Relaxed structures: Ga3AlAs2Sb2

In Ga3AlAs2Sb2, every Al atom was replaced by B or In. Each began in the structure of Ga3AlAs2Sb2, and the atoms and the lattice relaxed within its symmetry.

Ga3AlAs2Sb2 (Pmm2), relaxed in LDA+SOC (our DFT code):
{"group": "Pmm2", "cell": {"a": 4.132, "b": 4.137, "c": 11.661}, "sites": [["Al", "1a", 0, 0, 0.9903], ["As", "1c", 0.5, 0, 0.3756], ["As", "1c", 0.5, 0, 0.8744], ["Ga", "1a", 0, 0, 0.4914], ["Ga", "1d", 0.5, 0.5, 0.2598], ["Ga", "1d", 0.5, 0.5, 0.758], ["Sb", "1b", 0, 0.5, 0.1261], ["Sb", "1b", 0, 0.5, 0.6244]]}

Ga3AlAs2Sb2 (Pmm2), relaxed in mBEEF (VASP):
{"group": "Pmm2", "cell": {"a": 4.169, "b": 4.186, "c": 11.86}, "sites": [["Al", "1a", 0, 0, 0.9908], ["As", "1c", 0.5, 0, 0.3745], ["As", "1c", 0.5, 0, 0.8758], ["Ga", "1a", 0, 0, 0.4904], ["Ga", "1d", 0.5, 0.5, 0.2596], ["Ga", "1d", 0.5, 0.5, 0.7594], ["Sb", "1b", 0, 0.5, 0.1252], ["Sb", "1b", 0, 0.5, 0.6244]]}

Ga3BAs2Sb2 (Pmm2), relaxed in PBEsol (VASP):
{"group": "Pmm2", "cell": {"a": 3.981, "b": 4.0, "c": 11.501}, "sites": [["As", "1c", 0.5, 0, 0.3663], ["As", "1c", 0.5, 0, 0.8983], ["B", "1a", 0, 0, 0.9935], ["Ga", "1a", 0, 0, 0.4907], ["Ga", "1d", 0.5, 0.5, 0.2442], ["Ga", "1d", 0.5, 0.5, 0.7749], ["Sb", "1b", 0, 0.5, 0.0999], ["Sb", "1b", 0, 0.5, 0.6322]]}

Ga3InAs2Sb2 (Pmm2), relaxed in r2SCAN (our DFT code):
{"group": "Pmm2", "cell": {"a": 4.236, "b": 4.258, "c": 12.063}, "sites": [["As", "1b", 0, 0.5, 0.1388], ["As", "1b", 0, 0.5, 0.6202], ["Ga", "1a", 0, 0, 0.5083], ["Ga", "1d", 0.5, 0.5, 0.2506], ["Ga", "1d", 0.5, 0.5, 0.7331], ["In", "1a", 0, 0, 0.0094], ["Sb", "1c", 0.5, 0, 0.379], ["Sb", "1c", 0.5, 0, 0.8605]]}

Ga3InAs2Sb2 (Pmm2), relaxed in PBEsol (VASP):
{"group": "Pmm2", "cell": {"a": 4.225, "b": 4.251, "c": 12.029}, "sites": [["As", "1b", 0, 0.5, 0.1385], ["As", "1b", 0, 0.5, 0.6202], ["Ga", "1a", 0, 0, 0.5087], ["Ga", "1d", 0.5, 0.5, 0.2505], ["Ga", "1d", 0.5, 0.5, 0.733], ["In", "1a", 0, 0, 0.0096], ["Sb", "1c", 0.5, 0, 0.379], ["Sb", "1c", 0.5, 0, 0.8606]]}

Ga3InAs2Sb2 (Pmm2), relaxed in LDA+SOC (our DFT code):
{"group": "Pmm2", "cell": {"a": 4.192, "b": 4.199, "c": 11.881}, "sites": [["As", "1b", 0, 0.5, 0.1388], ["As", "1b", 0, 0.5, 0.6205], ["Ga", "1a", 0, 0, 0.5084], ["Ga", "1d", 0.5, 0.5, 0.25], ["Ga", "1d", 0.5, 0.5, 0.7328], ["In", "1a", 0, 0, 0.0092], ["Sb", "1c", 0.5, 0, 0.3792], ["Sb", "1c", 0.5, 0, 0.861]]}

Ga3InAs2Sb2 (Pmm2), relaxed in mBEEF (VASP):
{"group": "Pmm2", "cell": {"a": 4.26, "b": 4.281, "c": 12.038}, "sites": [["As", "1b", 0, 0.5, 0.1388], ["As", "1b", 0, 0.5, 0.6201], ["Ga", "1a", 0, 0, 0.5071], ["Ga", "1d", 0.5, 0.5, 0.2502], ["Ga", "1d", 0.5, 0.5, 0.7334], ["In", "1a", 0, 0, 0.0098], ["Sb", "1c", 0.5, 0, 0.3786], ["Sb", "1c", 0.5, 0, 0.8619]]}

Ga3InAs2Sb2 (Pmm2), relaxed in LDA (CP2K):
{"group": "Pmm2", "cell": {"a": 4.193, "b": 4.216, "c": 11.927}, "sites": [["As", "1b", 0, 0.5, 0.1386], ["As", "1b", 0, 0.5, 0.6201], ["Ga", "1a", 0, 0, 0.5082], ["Ga", "1d", 0.5, 0.5, 0.2508], ["Ga", "1d", 0.5, 0.5, 0.7334], ["In", "1a", 0, 0, 0.0093], ["Sb", "1c", 0.5, 0, 0.379], ["Sb", "1c", 0.5, 0, 0.8606]]}
